Ge2SeTe (P3m1)

The starting structure is that of GeSe (Fm-3m), with 1/2 of the Se replaced by Te in one ordered arrangement.

GPAW relaxed the cell in PBEsol, with GPAW's PBE PAW data sets, plane waves to 450 eV, Gaussian smearing of 0.02 eV. That geometry also served for the hybrid HSE06 (VASP). A copy was also relaxed with the machine-learned potential PET-OMat-S.

Computing times, on virtual CPUs of a shared AMD EPYC server
Method | k-points | One run
PBEsol (GPAW) | 8×8×1 | 76 s on 2 CPUs
HSE06 (VASP) | 4×4×1 | not given
PET-OMat-S | n/a | under 1 s on 1 CPU
One run is the wall time to compute the 12-atom cell from scratch, at fixed geometry with those k-points, plus any analysis of its bands, orbitals and charges, which differs between methods.

Spin-orbit coupling is left out of the properties listed below, though the crystal holds Te.

Property | PBEsol | HSE06 | PET-OMat-S
Band gap (eV) | 0.40 | 0.60 | n/a
Formation energy (eV/atom) | −0.169 | n/a | −0.155
Volume per atom (Å³) | 23.88 | n/a | 26.11
Bulk modulus (GPa) | n/a | n/a | 33

In PBEsol the gap is direct; the valence edge is mainly Ge s and Se p.

A sample of this composition has been made, with a cell that fits R3m (Shekhawat et al., 2021).

At 0 K, PET-OMat-S finds no imaginary vibration in a supercell of 48 atoms.

data_Ge2SeTe
_symmetry_space_group_name_H-M 'P3m1'
_symmetry_Int_Tables_number 156
_cell_length_a 4.041
_cell_length_b 4.041
_cell_length_c 20.263
_cell_angle_alpha 90
_cell_angle_beta 90
_cell_angle_gamma 120
loop_
_atom_site_label
_atom_site_fract_x
_atom_site_fract_y
_atom_site_fract_z
Ge1 0 0 0.9958
Ge2 0.6667 0.3333 0.1524
Ge3 0.3333 0.6667 0.3296
Ge4 0 0 0.4858
Ge5 0.6667 0.3333 0.662
Ge6 0.3333 0.6667 0.8391
Se1 0.3333 0.6667 0.0869
Se2 0.6667 0.3333 0.4204
Se3 0.6667 0.3333 0.9298
Te1 0 0 0.2521
Te2 0.3333 0.6667 0.5846
Te3 0 0 0.7615